AuCu2Sn (Ama2)

The starting structure is that of Cu3Sn (P6_3/mmc), with 1/3 of the Cu replaced by Au in one ordered arrangement.

The geometry is from PBE (GPAW, 550 eV cutoff) under symmetry constraints. Values from the machine-learned potential SevenNet-l3i5 follow a separate relaxation.

Computing times, on virtual CPUs of a shared server
Method | k-points | One run
PBE (GPAW) | 8×7×7 | 2.9 min on 6 CPUs
SevenNet-l3i5 | n/a | under 1 s on 1 CPU
One run is the wall time to compute the 8-atom cell from scratch, at fixed geometry with those k-points, plus any analysis of its bands, orbitals and charges, which differs between methods.

The density of states is a broadened average over interpolated bands, and can be 20% or more from the value at the Fermi level itself.

{"space_group": "Ama2 (No. 40)", "abc_angstrom": [4.443, 10.511, 5.703], "angles": [90, 90, 90], "sites": [["Cu", "4b", 0.75, 0.1449, 0.0165], ["Cu", "4b", 0.25, 0.0712, 0.2387], ["Sn", "4b", 0.75, 0.169, 0.4881], ["Au", "4b", 0.25, 0.0915, 0.7567]]}

Property | PBE | SevenNet-l3i5
Formation energy (eV/atom) | −0.010 | 0.014
Volume per atom (Å³) | 16.65 | 16.82
Density of states at E_F (states/eV per atom) | 0.28 | n/a

It has no band gap in PBE.

At 0 K, SevenNet-l3i5 finds almost no stiffness against one strain.